Monoclinic Ca2Eu2In3Ge4 from first principles

The starting structure is Materials Project mp-1227823.

VASP relaxed the atoms and the lattice in PBE+U, with PBE PAW potentials (Ca_pv, Ge_d, In_d, Eu), a 520 eV cutoff, Gaussian smearing of 0.1 eV, U = 6 eV on Eu f and 6×6×2 k-points along the computed cell's own vectors. The spins are collinear and spin–orbit coupling is left out, so no moment has an orbital part. An atom's moment is the part within a sphere round it, so the atoms' moments needn't add up to the cell's. In a test, a search of spin orders like the one below ended with antiparallel spins for three in four known antiferromagnets, and with parallel ones for seven in eight ferromagnets.

Computing times, on virtual CPUs of a shared server
Method | k-points | Work | Runs | Total CPU time
PBE+U (VASP) | 6×6×2 | 1 cell of 22 atoms, relaxed | 8 | 62 h
A total includes any relaxation, mostly from another method's geometry, and further runs for band edges, spin states, other properties or references, whose cells and meshes can differ.

The PBE+U formation energy is against the pure elements, each relaxed by the same method, and has no fitted corrections. In a test on known compounds, such values lay typically 0.05 eV per atom from measured enthalpies, and over 0.18 in one case of ten. It doesn't show whether the crystal is stable against other compounds.

Property | Method and value
Net spin moment of the 22-atom cell | PBE+U gives 0.00 μB
Formation energy | PBE+U gives −0.510 eV/atom
Volume | PBE+U gives 25.94 Å³ per atom

In PBE+U the state given has antiparallel spins that cancel, and no gap or one of under 0.1 eV. Its spins started with sizes of 7 μB on Eu. The cell was doubled to hold this order. The crystal was first relaxed from a start with parallel spins, and two other patterns of signs were then tried at that geometry. The lower lay 2 meV per atom of Eu below the first state, so it was relaxed in its turn and is the one given. The first had parallel spins, with a net moment of 28.33 μB for this cell. So small a difference leaves the true order open. The relaxation kept the symmetry of the atoms and their starting spins. Any distortions of under 0.02 Å were then averaged out.

The crystal is monoclinic (C2/m). Its 22-atom cell in fractional coordinates:
a, b, c = 4.556, 8.879, 15.244 Å; α, β, γ = 106.19°, 90°, 104.87°
Ca 0.5753 0.1505 0.6846
Ca 0.4247 0.8495 0.8154
Ca 0.5753 0.1505 0.1846
Ca 0.4247 0.8495 0.3154
Ge 0.0533 0.1066 0.8287
Ge 0.9467 0.8934 0.6713
Ge 0.1883 0.3766 0.6164
Ge 0.8117 0.6234 0.8836
Ge 0.0533 0.1066 0.3287
Ge 0.9467 0.8934 0.1713
Ge 0.1883 0.3766 0.1164
Ge 0.8117 0.6234 0.3836
In 0 0 0
In 0.2133 0.4267 0.8118
In 0.7867 0.5733 0.6882
In 0 0 0.5
In 0.2133 0.4267 0.3118
In 0.7867 0.5733 0.1882
Eu 0.3522 0.7044 0.5382
Eu 0.6478 0.2956 0.9618
Eu 0.3522 0.7044 0.0382
Eu 0.6478 0.2956 0.4618

Spin moments in μB, in the same order of atoms:
PBE+U: 0.00 0.00 0.00 0.00 0.01 −0.01 −0.01 0.01 −0.01 0.01 0.01 −0.01 0.00 0.00 0.00 0.00 0.00 0.00 6.74 −6.74 −6.74 6.74